Relaxed structures: Ca3N2

In Ca3N2, every Ca atom was replaced by Zn or Sr. Each began in the structure of Ca3N2, and the atoms and the lattice relaxed within its symmetry.

Ca3N2 (R-3c), relaxed in PBEsol (VASP):
{"group": "R-3c", "cell": {"a": 6.123, "c": 16.45}, "sites": [["Ca", "18e", 0, 0.2997, 0.25], ["N", "12c", 0, 0, 0.1467]]}

Ca3N2 (R-3c), relaxed in N12 (VASP):
{"group": "R-3c", "cell": {"a": 6.103, "c": 16.422}, "sites": [["Ca", "18e", 0, 0.3001, 0.25], ["N", "12c", 0, 0, 0.1467]]}

Ca3N2 (R-3c), relaxed in r2SCAN (VASP):
{"group": "R-3c", "cell": {"a": 6.179, "c": 16.555}, "sites": [["Ca", "18e", 0, 0.2991, 0.25], ["N", "12c", 0, 0, 0.1462]]}

Ca3N2 (R-3c), relaxed in r2SCANh (VASP):
{"group": "R-3c", "cell": {"a": 6.174, "c": 16.529}, "sites": [["Ca", "18e", 0, 0.2989, 0.25], ["N", "12c", 0, 0, 0.146]]}

Zn3N2 (R-3c), relaxed in N12 (VASP):
{"group": "R-3c", "cell": {"a": 5.268, "c": 13.901}, "sites": [["N", "12c", 0, 0, 0.1405], ["Zn", "18e", 0, 0.3023, 0.75]]}

Sr3N2 (R-3c), relaxed in PBEsol (VASP):
{"group": "R-3c", "cell": {"a": 6.578, "c": 17.68}, "sites": [["N", "12c", 0, 0, 0.1469], ["Sr", "18e", 0, 0.2996, 0.75]]}

Sr3N2 (R-3c), relaxed in N12 (VASP):
{"group": "R-3c", "cell": {"a": 6.581, "c": 17.765}, "sites": [["N", "12c", 0, 0, 0.1473], ["Sr", "18e", 0, 0.3006, 0.75]]}

Sr3N2 (R-3c), relaxed in r2SCAN (VASP):
{"group": "R-3c", "cell": {"a": 6.639, "c": 17.796}, "sites": [["N", "12c", 0, 0, 0.1462], ["Sr", "18e", 0, 0.2992, 0.75]]}

Sr3N2 (R-3c), relaxed in r2SCANh (VASP):
{"group": "R-3c", "cell": {"a": 6.631, "c": 17.754}, "sites": [["N", "12c", 0, 0, 0.1458], ["Sr", "18e", 0, 0.2989, 0.75]]}
